Orthorhombic LuNiO3 from first principles

The starting structure is Materials Project mp-19327. With the Lu_3 pseudopotential, Lu's bonds to O and F come out up to about 1% shorter than in all-electron runs with the same functional, and volumes up to 4% smaller.

VASP relaxed the atoms and the lattice in PBE+U, with PBE PAW potentials (O, Ni_pv, Lu_3), a 520 eV cutoff, Gaussian smearing of 0.05 eV, U = 6.2 eV on Ni d and 4×3×5 k-points along the computed cell's own vectors. r2SCAN was run once at that geometry, with no U, from the same starting spins. The spins are collinear and spin–orbit coupling is left out, so no moment has an orbital part. An atom's moment is the part within a sphere round it, so the atoms' moments needn't add up to the cell's. In a test, such moments on V to Ni lay typically 0.2 to 0.4 μB from measured ordered moments. In a test, a search of spin orders like the one below ended with antiparallel spins for three in four known antiferromagnets, and with parallel ones for seven in eight ferromagnets.

Computing times, on virtual CPUs of a shared Intel Xeon server
Method | k-points | Work | Runs | Total CPU time
PBE+U (VASP) | 4×3×5 | 1 cell of 20 atoms, relaxed | 10 | 8.4 h
r2SCAN (VASP) | 4×3×5 | 1 cell of 20 atoms, fixed geometry | 1 | 34 min
A total includes any relaxation, mostly from another method's geometry, and further runs for band edges, spin states, other properties or references, whose cells and meshes can differ.

In a metal, r2SCAN tends to overstate moments. The PBE+U formation energy is against the pure elements, each relaxed by the same method but with no U on Ni. It includes the fitted corrections of Wang et al. (2021) that the Materials Project uses: −0.687 eV for each O and −2.541 eV for each Ni. In a test on known compounds, such values lay typically 0.05 eV per atom from measured enthalpies, and over 0.18 in one case of ten. It doesn't show whether the crystal is stable against other compounds.

The crystal is orthorhombic (Pnma). Its 20-atom cell in extended XYZ format, in Å:
20
Lattice="5.6173 0 0 0 7.3106 0 0 0 5.1176" pbc="T T T"
O 2.58 1.828 1.94
O 5.389 1.828 0.619
O 3.037 5.483 3.178
O 0.228 5.483 4.498
O 1.773 0.422 4.131
O 4.582 3.233 3.546
O 3.844 4.077 0.987
O 1.035 6.888 1.572
O 3.844 6.888 0.987
O 1.035 4.077 1.572
O 1.773 3.233 4.131
O 4.582 0.422 3.546
Ni 0 0 0
Ni 2.809 3.655 2.559
Ni 0 3.655 0
Ni 2.809 0 2.559
Lu 0.485 1.828 2.687
Lu 3.293 1.828 4.99
Lu 5.133 5.483 2.431
Lu 2.324 5.483 0.128

Spin moments in μB, in the same order of atoms:
PBE+U: −0.11 −0.11 −0.11 −0.11 −0.09 −0.09 −0.09 −0.09 −0.09 −0.09 −0.09 −0.09 1.33 1.33 1.33 1.33 0.01 0.01 0.01 0.01
r2SCAN: −0.01 −0.01 −0.01 −0.01 0.02 0.02 0.02 0.02 0.02 0.02 0.02 0.02 0.96 0.96 0.96 0.96 0.01 0.01 0.01 0.01

Net spin moment of the 20-atom cell: PBE+U gives 4.00 μB, r2SCAN gives 4.00 μB
Formation energy: PBE+U gives −2.550 eV/atom
Volume: PBE+U gives 10.51 Å³ per atom

In PBE+U the state given has parallel spins, and no gap or one of under 0.1 eV. Its spins started with sizes of 1 μB on Ni. The crystal was first relaxed from a start with parallel spins, and two other patterns of signs were then tried at that geometry. The first state is the one given. The nearest other had antiparallel spins that cancel, and lay 35 meV per atom of Ni above it. An order that wasn't tried may lie lower. The relaxation kept the symmetry of the atoms and their starting spins. Any distortions of under 0.02 Å were then averaged out.